Relaxed structures: Ta2O5

The amount of F in Ta2O5 was varied, by putting it in place of one O atom (site 2 of 3) in cells of 28 and 14 atoms. In each cell the atoms and the lattice relaxed.

F substituting for O (site 2 of 3) in Ta2O5 (Cmmm), 5% F, spin-polarized, relaxed in PBEsol (Quantum ESPRESSO):
28
Lattice="-3.845 0 -3.8851 3.845 0 -3.8851 0 -12.9818 -0.0001" pbc="T T T"
Ta 0 -11.081 -7.766
O 0 -0.035 -7.681
O 0 -11.044 -5.828
O -1.893 -8.412 -5.827
O 1.893 -8.412 -5.827
O -1.921 -4.508 -5.828
O 1.921 -4.508 -5.828
F 0 -2.024 -5.828
O 0 -0.035 -3.975
Ta 0 -11.081 -3.89
O -1.922 -10.582 -3.885
O 1.922 -10.582 -3.885
O 0 -8.915 -3.85
Ta -1.923 -8.405 -3.884
Ta 1.923 -8.405 -3.884
O -1.922 -6.485 -3.885
O 1.922 -6.485 -3.885
Ta -1.923 -4.603 -3.885
Ta 1.923 -4.603 -3.885
O 0 -4.055 -3.883
O -1.923 -2.35 -3.885
O 1.923 -2.35 -3.885
Ta 0 -1.902 -3.804
O 0 -11.159 -1.943
O 0 -1.869 -1.943
Ta 0 -1.902 -0.081
O 0 -8.915 -0.035
O 0 -4.055 -0.002

F substituting for O (site 2 of 3) in Ta2O5 (Cmmm), 5% F, spin-polarized, relaxed in r2SCAN (VASP):
28
Lattice="-3.8456 0.0001 -3.8879 3.8456 0.0001 -3.8879 0 -13.0251 0.0003" pbc="T T T"
Ta 0 -11.125 -7.77
O 0 -0.034 -7.67
O 0 -11.072 -5.832
O -1.89 -8.436 -5.832
O 1.89 -8.436 -5.832
O -1.911 -4.528 -5.832
O 1.911 -4.528 -5.832
F 0 -2.051 -5.832
O 0 -0.034 -3.993
Ta 0 -11.125 -3.893
O -1.923 -10.617 -3.887
O 1.923 -10.617 -3.887
Ta -1.923 -8.426 -3.888
Ta 1.923 -8.426 -3.888
O -1.923 -6.505 -3.888
O 1.923 -6.505 -3.888
Ta -1.923 -4.624 -3.888
Ta 1.923 -4.624 -3.888
O 0 -4.07 -3.872
O -1.923 -2.36 -3.888
O 1.923 -2.36 -3.888
O 0 -8.944 -3.849
Ta 0 -1.899 -3.803
O 0 -11.21 -1.943
O 0 -1.855 -1.944
Ta 0 -1.899 -0.084
O 0 -8.944 -0.039
O 0 -4.07 -0.016

F substituting for O (site 2 of 3) in Ta2O5 (Cmmm), 10% F, relaxed in PBEsol (Quantum ESPRESSO):
14
Lattice="-3.8488 0 0 0 0.0001 -3.9008 0 -12.9817 0.0003" pbc="T T T"
Ta 0 -11.079 -3.9
O -1.924 -8.41 -1.951
O -1.924 -4.501 -1.95
F 0 -1.944 -1.95
O 0 -11.109 -1.95
O -1.924 -10.589 0
O 0 -8.917 0
Ta -1.924 -8.409 -0.001
O -1.924 -6.483 0
Ta -1.924 -4.61 0
O 0 -4.044 0
O -1.924 -2.327 0
Ta 0 -1.913 0
O 0 -0.046 0

F substituting for O (site 2 of 3) in Ta2O5 (Cmmm), 10% F, relaxed in r2SCAN (VASP):
14
Lattice="-3.8493 0 0 0 0.0003 -3.9063 0 -13.0271 0.001" pbc="T T T"
Ta 0 -11.125 -3.902
O -1.925 -10.625 -3.905
Ta -1.925 -4.634 -3.905
O 0 -0.045 -3.905
O 0 -11.15 -1.951
O -1.925 -8.435 -1.954
O -1.925 -4.518 -1.953
F 0 -1.952 -1.953
O 0 -8.947 0
Ta -1.925 -8.433 -0.005
O -1.925 -6.505 0
O 0 -4.058 0.001
O -1.925 -2.334 0
Ta 0 -1.913 0
